Relaxed structures: Ge5SiN8

In Ge5SiN8, one Ge atom in 10 (site 1 of 5) was replaced by Ga, In or Bi. All runs used one cell of 28 atoms, in which the atoms and the lattice relaxed.

In substituting for Ge (site 1 of 5) in Ge5SiN8 (Pm), 1 in 10, relaxed in PBEsol:
28
Lattice="0 -6.1632 0 8.0426 0 0.0154 -4.008 -3.0816 7.0337" pbc="T T T"
N 2.556 -4.502 0.098
N 2.556 -1.661 0.098
In 2.496 -6.163 1.232
Ge 2.481 -3.082 1.181
Ge 5.742 -3.082 1.65
Ge 5.824 -6.163 1.699
N 6.687 -4.588 2.154
N 6.687 -1.575 2.154
N 3.995 -3.082 2.323
N 4.154 -6.163 2.437
N 1.041 -3.082 2.414
N 0.879 -6.163 2.535
Si 0.222 -4.606 2.914
Si 0.222 -1.558 2.914
Ge 3.806 -6.163 4.219
Ge 3.772 -3.082 4.173
N 0.021 -7.77 4.649
N 0.021 -4.557 4.649
N 2.927 -7.703 4.718
N 2.927 -4.623 4.718
N -2.515 -6.163 4.806
N -2.566 -3.082 4.868
Ge -1.681 -7.691 5.35
Ge -1.681 -4.635 5.35
Ge 1.441 -7.715 5.835
Ge 1.441 -4.612 5.835
N 1.521 -6.163 6.834
N 1.511 -3.082 6.879

Bi substituting for Ge (site 1 of 5) in Ge5SiN8 (Pm), 1 in 10, relaxed in PBEsol:
28
Lattice="0 -6.2167 0 7.9978 0 -0.0962 -4.083 -3.1083 7.1234" pbc="T T T"
N 2.734 -4.434 -0.006
N 2.734 -1.783 -0.006
Bi 2.314 -6.217 1.044
Ge 2.488 -3.108 1.204
Ge 5.655 -3.108 1.596
Ge 5.696 -6.217 1.654
N 6.574 -4.635 2.113
N 6.574 -1.582 2.113
N 3.992 -6.217 2.336
N 3.945 -3.108 2.33
N 0.981 -3.108 2.38
N 0.824 -6.217 2.651
Si 0.157 -4.63 2.955
Si 0.157 -1.587 2.955
Ge 3.652 -6.217 4.128
Ge 3.68 -3.108 4.16
N -0.027 -7.851 4.673
N 2.846 -7.774 4.714
N 2.846 -4.659 4.714
N -0.027 -4.582 4.673
N -2.597 -6.217 4.791
N -2.634 -3.108 5.04
Ge -1.727 -7.729 5.331
Ge -1.727 -4.704 5.331
Ge 1.384 -7.78 5.871
Ge 1.384 -4.654 5.871
N 1.491 -6.217 6.86
N 1.441 -3.108 6.906
